Computed properties of Zr3Nb2N5 (C2/m)

The starting structure is that of ZrN (Fm-3m), with 2/5 of the Zr replaced by Nb in one ordered arrangement.

How was it computed?
Structure relaxed by r2SCAN in our DFT code. Relaxed separately: PBEsol (our DFT code) and the machine-learned potential PET-OMat-S.

Computing times, on virtual CPUs of a shared AMD EPYC server
Method | k-points | One run
r2SCAN (our DFT code) | 10×10×10 | 92 s on 2 CPUs
r2SCAN (VASP) | 10×10×10 | not given
PBEsol (our DFT code) | 10×10×10 | 1.7 min on 1 CPU
r2SCAN+D3(BJ)-ATM+SOC (our DFT code) | 10×10×10 | 1.9 min on 4 CPUs
HSE06 (our DFT code) | 10×10×10 | 2 min on 16 CPUs
HISS (our DFT code) | 10×10×10 | 72 s on 16 CPUs
PET-OMat-S | n/a | under 1 s on 1 CPU
One run is the wall time to compute the 10-atom cell from scratch, at fixed geometry with those k-points, plus any analysis of its bands, orbitals and charges, which differs between methods.

The density of states is a broadened average over interpolated bands, and can be 20% or more from the value at the Fermi level itself.

Where are the atoms?
The crystal is monoclinic (C2/m). Its primitive cell in extended XYZ format, in Å:
10
Lattice="0 -3.1927 0 -5.3372 1.5964 -0.0338 -1.4992 1.5964 -6.7885" pbc="T T T"
N -1.005 0 -2.023
N -3.418 1.596 -3.411
N -5.831 0 -4.799
N -2.907 0 -6.082
N -3.929 0 -0.74
Zr -1.994 0 -4.046
Zr 0 0 0
Zr -4.842 0 -2.777
Nb -4.385 1.596 -5.589
Nb -2.451 -1.596 -1.233

What does the calculation predict?
Property | r2SCAN | PBEsol | PET-OMat-S
Formation energy (eV/atom) | −1.627 | −1.635 | −1.478
Volume per atom (Å³) | 11.55 | 11.26 | 11.69
Bulk modulus (GPa) | n/a | 287 | 254
Density of states at E_F (states/eV per atom) | 0.30 | 0.35 | n/a
Shear modulus (GPa) | n/a | 159 | 105
Debye temperature from elasticity (K) | n/a | 667 | 550
Highest phonon at Γ (cm⁻¹) | n/a | 563 | 522

It has no band gap in r2SCAN, and the states at the Fermi level are mainly Zr d and Nb d. It has none in HSE06 or HISS either.

What is known of its stability?
At 0 K, PBEsol finds no imaginary vibration at the zone centre, though PET-OMat-S finds it unstable, with imaginary vibration in a supercell of 80 atoms (down to 77i cm⁻¹).